Relaxed structures: Hf4FeP

In Hf4FeP, one P atom in 4 was replaced by C, Cl or As. All runs used one cell of 24 atoms, in which the atoms and the lattice relaxed.

Hf4FeP (P4/mcc), relaxed in r2SCAN (VASP):
{"group": "P4/mcc", "cell": {"a": 6.24, "c": 5.549}, "sites": [["Fe", "2a", 0, 0, 0.25], ["Hf", "8m", 0.1606, 0.3212, 0], ["P", "2c", 0.5, 0.5, 0.25]]}

Hf4FeP (P4/mcc), relaxed in PBEsol (VASP):
{"group": "P4/mcc", "cell": {"a": 6.213, "c": 5.444}, "sites": [["Fe", "2a", 0, 0, 0.25], ["Hf", "8m", 0.16, 0.3243, 0], ["P", "2c", 0.5, 0.5, 0.25]]}

C substituting for P in Hf4FeP (P4/mcc), 1 in 4, relaxed in r2SCAN (VASP):
{"group": "I422", "cell": {"a": 8.714, "c": 11.134}, "sites": [["C", "2b", 0, 0, 0.5], ["Fe", "4c", 0, 0.5, 0], ["Fe", "4d", 0, 0.5, 0.25], ["Hf", "16k", 0.0765, 0.2468, 0.3786], ["Hf", "16k", 0.0805, 0.2632, 0.8754], ["P", "2a", 0, 0, 0], ["P", "4e", 0, 0, 0.2407]]}

C substituting for P in Hf4FeP (P4/mcc), 1 in 4, relaxed in PBEsol (VASP):
{"group": "I422", "cell": {"a": 8.683, "c": 10.909}, "sites": [["C", "2b", 0, 0, 0.5], ["Fe", "4c", 0, 0.5, 0], ["Fe", "4d", 0, 0.5, 0.25], ["Hf", "16k", 0.0784, 0.2449, 0.3785], ["Hf", "16k", 0.0827, 0.2625, 0.8755], ["P", "2a", 0, 0, 0], ["P", "4e", 0, 0, 0.2392]]}

Cl substituting for P in Hf4FeP (P4/mcc), 1 in 4, relaxed in r2SCAN (VASP):
{"group": "I422", "cell": {"a": 8.816, "c": 11.206}, "sites": [["Cl", "2b", 0, 0, 0.5], ["Fe", "4c", 0, 0.5, 0], ["Fe", "4d", 0, 0.5, 0.25], ["Hf", "16k", 0.0806, 0.2612, 0.3705], ["Hf", "16k", 0.0836, 0.2609, 0.8768], ["P", "2a", 0, 0, 0], ["P", "4e", 0, 0, 0.239]]}

Cl substituting for P in Hf4FeP (P4/mcc), 1 in 4, relaxed in PBEsol (VASP):
{"group": "I422", "cell": {"a": 8.766, "c": 11.013}, "sites": [["Cl", "2b", 0, 0, 0.5], ["Fe", "4c", 0, 0.5, 0], ["Fe", "4d", 0, 0.5, 0.25], ["Hf", "16k", 0.0818, 0.259, 0.3709], ["Hf", "16k", 0.0843, 0.2602, 0.8768], ["P", "2a", 0, 0, 0], ["P", "4e", 0, 0, 0.2382]]}

As substituting for P in Hf4FeP (P4/mcc), 1 in 4, relaxed in r2SCAN (VASP):
{"group": "I422", "cell": {"a": 8.856, "c": 11.131}, "sites": [["As", "2b", 0, 0, 0.5], ["Fe", "4c", 0, 0.5, 0], ["Fe", "4d", 0, 0.5, 0.25], ["Hf", "16k", 0.0805, 0.258, 0.8751], ["Hf", "16k", 0.0808, 0.2634, 0.3735], ["P", "2a", 0, 0, 0], ["P", "4e", 0, 0, 0.2516]]}

As substituting for P in Hf4FeP (P4/mcc), 1 in 4, relaxed in PBEsol (VASP):
{"group": "I422", "cell": {"a": 8.814, "c": 10.934}, "sites": [["As", "2b", 0, 0, 0.5], ["Fe", "4c", 0, 0.5, 0], ["Fe", "4d", 0, 0.5, 0.25], ["Hf", "16k", 0.0824, 0.2621, 0.3732], ["Hf", "16k", 0.0824, 0.2569, 0.8752], ["P", "2a", 0, 0, 0], ["P", "4e", 0, 0, 0.2501]]}
